Relaxed structures: Cd4Te3Se

Biaxial strain was applied to Cd4Te3Se in the (001) plane. Positive strain is tensile. The atoms and the rest of the lattice relaxed, so that the only stress is the imposed one.

Cd4Te3Se (P-43m), -1.6% biaxial strain in the (001) plane, relaxed in r2SCAN (VASP):
{"group": "P-42m", "cell": {"a": 6.35, "c": 6.593}, "sites": [["Cd", "4n", 0.241, 0.241, 0.7586], ["Se", "1a", 0, 0, 0], ["Te", "1d", 0.5, 0.5, 0], ["Te", "2f", 0, 0.5, 0.5]]}

Cd4Te3Se (P-43m), -1.6% biaxial strain in the (001) plane, relaxed in PBEsol (GPAW):
{"group": "P-42m", "cell": {"a": 6.269, "c": 6.509}, "sites": [["Cd", "4n", 0.2413, 0.2413, 0.7584], ["Se", "1a", 0, 0, 0], ["Te", "1d", 0.5, 0.5, 0], ["Te", "2f", 0, 0.5, 0.5]]}

Cd4Te3Se (P-43m), -0.8% biaxial strain in the (001) plane, relaxed in r2SCAN (VASP):
{"group": "P-42m", "cell": {"a": 6.402, "c": 6.524}, "sites": [["Cd", "4n", 0.2411, 0.2411, 0.7587], ["Se", "1a", 0, 0, 0], ["Te", "1d", 0.5, 0.5, 0], ["Te", "2f", 0, 0.5, 0.5]]}

Cd4Te3Se (P-43m), -0.8% biaxial strain in the (001) plane, relaxed in PBEsol (GPAW):
{"group": "P-42m", "cell": {"a": 6.32, "c": 6.44}, "sites": [["Cd", "4n", 0.2414, 0.2414, 0.7585], ["Se", "1a", 0, 0, 0], ["Te", "1d", 0.5, 0.5, 0], ["Te", "2f", 0, 0.5, 0.5]]}

Cd4Te3Se (P-43m), +0.8% biaxial strain in the (001) plane, relaxed in r2SCAN (VASP):
{"group": "P-42m", "cell": {"a": 6.505, "c": 6.382}, "sites": [["Cd", "4n", 0.2413, 0.2413, 0.759], ["Se", "1a", 0, 0, 0], ["Te", "1d", 0.5, 0.5, 0], ["Te", "2f", 0, 0.5, 0.5]]}

Cd4Te3Se (P-43m), +0.8% biaxial strain in the (001) plane, relaxed in PBEsol (GPAW):
{"group": "P-42m", "cell": {"a": 6.422, "c": 6.301}, "sites": [["Cd", "4n", 0.2415, 0.2415, 0.7587], ["Se", "1a", 0, 0, 0], ["Te", "1d", 0.5, 0.5, 0], ["Te", "2f", 0, 0.5, 0.5]]}

Cd4Te3Se (P-43m), +1.6% biaxial strain in the (001) plane, relaxed in r2SCAN (VASP):
{"group": "P-42m", "cell": {"a": 6.557, "c": 6.309}, "sites": [["Cd", "4n", 0.2413, 0.2413, 0.7591], ["Se", "1a", 0, 0, 0], ["Te", "1d", 0.5, 0.5, 0], ["Te", "2f", 0, 0.5, 0.5]]}

Cd4Te3Se (P-43m), +1.6% biaxial strain in the (001) plane, relaxed in PBEsol (GPAW):
{"group": "P-42m", "cell": {"a": 6.473, "c": 6.229}, "sites": [["Cd", "4n", 0.2416, 0.2416, 0.7588], ["Se", "1a", 0, 0, 0], ["Te", "1d", 0.5, 0.5, 0], ["Te", "2f", 0, 0.5, 0.5]]}

Cd4Te3Se (P-43m), +1.6% biaxial strain in the (001) plane, other dimensions held, relaxed in r2SCAN (VASP):
{"group": "P-42m", "cell": {"a": 6.557, "c": 6.453}, "sites": [["Cd", "4n", 0.2414, 0.2414, 0.7588], ["Se", "1a", 0, 0, 0], ["Te", "1d", 0.5, 0.5, 0], ["Te", "2f", 0, 0.5, 0.5]]}

Cd4Te3Se (P-43m), +1.6% biaxial strain in the (001) plane, other dimensions held, relaxed in PBEsol (GPAW):
{"group": "P-42m", "cell": {"a": 6.473, "c": 6.371}, "sites": [["Cd", "4n", 0.2417, 0.2417, 0.7585], ["Se", "1a", 0, 0, 0], ["Te", "1d", 0.5, 0.5, 0], ["Te", "2f", 0, 0.5, 0.5]]}
